Crystal record: Ir4InSe8 (F-43m)

The starting structure is a calculated one from the Alexandria database (agm006047439).

Structure relaxed by r2SCAN in our DFT code. Relaxed separately: PBEsol (our DFT code) and the machine-learned potential PET-MAD-S 1.6.

Computing times, on virtual CPUs of a shared Intel Xeon server
Method | k-points | One run
r2SCAN (our DFT code) | 5×5×5 | 2.1 min on 1 CPU
r2SCAN (VASP) | 5×5×5 | not given
PBEsol (our DFT code) | 5×5×5 | 50 s on 1 CPU
MS-PBEl (VASP) | 5×5×5 | not given
HSE06 (our DFT code) | 5×5×5 | 2.3 min on 8 CPUs
PET-MAD-S 1.6 | n/a | under 1 s on 1 CPU
One run is the wall time to compute the 13-atom cell from scratch, at fixed geometry with those k-points, plus any analysis of its bands, orbitals and charges, which differs between methods.

The density of states is a broadened average over interpolated bands, and can be 20% or more from the value at the Fermi level itself.

Property | r2SCAN | PBEsol | PET-MAD-S 1.6
Formation energy (eV/atom) | −0.408 | −0.302 | −0.417
Volume per atom (Å³) | 23.11 | 22.80 | 23.36
Bulk modulus (GPa) | n/a | 68 | 57
Density of states within 0.4 eV of E_F (states/eV per atom) | 0.51 | 0.50 | n/a
Shear modulus (GPa) | n/a | 20 | 26
Debye temperature from elasticity (K) | n/a | 180 | 206
Highest phonon at Γ (cm⁻¹) | n/a | 244 | 231

It has no band gap in r2SCAN, and the states at the Fermi level are mainly Se p and Ir d. It has none in HSE06 either.

At 0 K, PBEsol finds no imaginary vibration at the zone centre.

data_Ir4InSe8
_symmetry_space_group_name_H-M 'F-43m'
_symmetry_Int_Tables_number 216
_cell_length_a 10.631
_cell_length_b 10.631
_cell_length_c 10.631
_cell_angle_alpha 90
_cell_angle_beta 90
_cell_angle_gamma 90
loop_
_atom_site_label
_atom_site_fract_x
_atom_site_fract_y
_atom_site_fract_z
Se1 0.1422 0.1422 0.1422
Se2 0.1112 0.1112 0.6112
In1 0 0 0
Ir1 0.1212 0.1212 0.3788